Relaxed structures: CuBiBr2I2

Hydrostatic pressure was applied to CuBiBr2I2. The atoms and the lattice relaxed at each pressure.

CuBiBr2I2 (P2/m), at 1.5 GPa, relaxed in PBE+D3(BJ) (GPAW):
{"group": "P2/m", "cell": {"a": 6.295, "b": 4.02, "c": 7.098, "beta": 92.69}, "sites": [["Bi", "1a", 0, 0, 0], ["Br", "2n", 0.2787, 0.5, 0.1669], ["Cu", "1f", 0, 0.5, 0.5], ["I", "2m", 0.2575, 0, 0.6471]]}

CuBiBr2I2 (P2/m), at 3 GPa, relaxed in PBE+D3(BJ) (GPAW):
{"group": "P2/m", "cell": {"a": 6.201, "b": 3.979, "c": 6.966, "beta": 92.95}, "sites": [["Bi", "1a", 0, 0, 0], ["Br", "2n", 0.2845, 0.5, 0.169], ["Cu", "1f", 0, 0.5, 0.5], ["I", "2m", 0.2629, 0, 0.646]]}

CuBiBr2I2 (P2/m), at 4.5 GPa, relaxed in PBE+D3(BJ) (GPAW):
{"group": "P2/m", "cell": {"a": 6.145, "b": 3.944, "c": 6.848, "beta": 93.25}, "sites": [["Bi", "1a", 0, 0, 0], ["Br", "2n", 0.289, 0.5, 0.1703], ["Cu", "1f", 0, 0.5, 0.5], ["I", "2m", 0.2665, 0, 0.6452]]}

CuBiBr2I2 (P2/m), at 6 GPa, relaxed in PBE+D3(BJ) (GPAW):
{"group": "P2/m", "cell": {"a": 6.111, "b": 3.913, "c": 6.739, "beta": 93.58}, "sites": [["Bi", "1a", 0, 0, 0], ["Br", "2n", 0.2927, 0.5, 0.171], ["Cu", "1f", 0, 0.5, 0.5], ["I", "2m", 0.2692, 0, 0.6446]]}
